Trigonal HgTi2C from first principles

This crystal was derived from MgTi2C (R-3m) by replacing Mg by Hg.

Method
The geometry is from r2SCAN (VASP, 520 eV cutoff) under symmetry constraints. Values from PBEsol (VASP) and the machine-learned potential PET-OMat-S follow a separate relaxation.

Computing times, on virtual CPUs of a shared AMD EPYC server
Method | k-points | One run
r2SCAN (VASP) | 13×13×13 | 3.4 min on 2 CPUs
PBEsol (VASP) | 13×13×13 | 3.3 min on 1 CPU
SCAN (VASP) | 13×13×13 | 6.5 min on 2 CPUs
MS0 (VASP) | 13×13×13 | 6.6 min on 2 CPUs
RPA@PBEsol (VASP) | n/a | 35 min on 16 CPUs
PET-OMat-S | n/a | under 1 s on 1 CPU
One run is the wall time to compute the 4-atom cell from scratch, at fixed geometry with those k-points, plus any analysis of its bands, orbitals and charges, which differs between methods. The RPA's time for a cell covers about twenty starts of its program, on the primitive cell and several k-meshes, which count as one run.

The formation energy's elemental references include diamond-cubic C. The Fermi velocity is from interpolated bands, which at times puts it 10 to 20% too low. The density of states is a broadened average over interpolated bands, and can be 20% or more from the value at the Fermi level itself.

Structure
The crystal is trigonal (R-3m). Its primitive cell in extended XYZ format, in Å:
4
Lattice="3.1153 0 0 1.5577 0 -2.6979 -1.5577 7.0303 0.8993" pbc="T T T"
C 1.558 3.515 -0.899
Hg 0 0 0
Ti 0 4.641 0
Ti 3.115 2.389 -1.799

Properties
Property | r2SCAN | PBEsol | PET-OMat-S
Formation energy (eV/atom) | −0.717 | −0.694 | −0.621
Volume per atom (Å³) | 14.77 | 14.39 | 15.01
Bulk modulus (GPa) | n/a | n/a | 124
Density of states at E_F (states/eV per atom) | 0.46 | 0.47 | n/a
Mean Fermi velocity (10⁵ m/s) | 3.7 | 3.5 | n/a

It has no band gap in r2SCAN, and the states at the Fermi level are mainly Ti d.

Stability
At 0 K, PET-OMat-S finds no imaginary vibration in a supercell of 64 atoms. The RPA's numerical error is about 5 meV per atom in a crystal with a clear gap and 15 in one without, or at times three times that, so it doesn't resolve smaller differences. In RPA@PBEsol (VASP), at the r2SCAN geometry and so with some strain energy, this crystal's formation energy from the elements is −0.655 eV/atom.